Sn3S4Te2 (C2/m)

Sn3S4Te2 was built from Hf3S4Te2 (C2/m; itself made from HfS2 by substitution) by replacing Hf by Ti, then replacing Ti by Sn.

Method
We optimised the atoms and lattice with plane-wave rVV10 in the DFT code, keeping the symmetry. For comparison we relaxed it with the hybrid HSE06+D3(BJ) and r2SCAN+D3(BJ).

Computing times, on virtual CPUs of a shared AMD EPYC server
Method | k-points | One run
rVV10 | 8×8×4 | 58 s on 1 CPU
r2SCAN+D3(BJ) | 8×8×4 | 63 s on 1 CPU
HSE06+D3(BJ) | 8×8×4 | 64 s on 8 CPUs
One run is the wall time to compute the 9-atom cell from scratch, at fixed geometry with those k-points, plus any analysis of its bands, orbitals and charges, which differs between methods.

rVV10: This metal's shear constants change too much with the k-mesh or smearing to give. The formation energy's elemental references include the S8 molecule. HSE06+D3(BJ): In tests on layered crystals, this functional made a layer's own lattice about 1% too small, and put the layers about 3% too close. HSE06+D3(BJ) tends to make a metal's bands too wide and its moments too large, so a GGA is often nearer to measurement. The density of states is a broadened average over interpolated bands, and can be 20% or more from the value at the Fermi level itself. The geometry comes from the rVV10 functional, which tends to make lattice constants too large, by up to about 3%.

Structure
The crystal is monoclinic (C2/m). Its primitive cell in extended XYZ format, in Å:
9
Lattice="0 -3.8855 0 -7.3478 1.9427 -0.2044 2.4099 0 -8.6615" pbc="T T T"
S -4.99 0 -6.153
S -1.364 0 -5.529
S -3.574 -1.943 -3.337
S 0.052 -1.943 -2.713
Te 0.174 0 -8.662
Te -5.112 -1.943 -0.204
Sn -1.737 0 -2.978
Sn -3.201 -1.943 -5.888
Sn 0 -1.943 0

Properties
Property | rVV10 | HSE06+D3(BJ) | r2SCAN+D3(BJ)
Formation energy (eV/atom) | −0.310 | −0.406 | −0.396
Volume per atom (Å³) | 27.69 | 25.44 | 27.28
Bulk modulus (GPa) | 26 | n/a | 27
Density of states within 0.4 eV of E_F (states/eV per atom) | 0.23 | 0.07 | 0.13

It has no band gap in rVV10, and the states at the Fermi level are mainly Te p and S p. It has none in HSE06+D3(BJ) either.

Stability
At 0 K, rVV10 finds no imaginary vibration at the zone centre.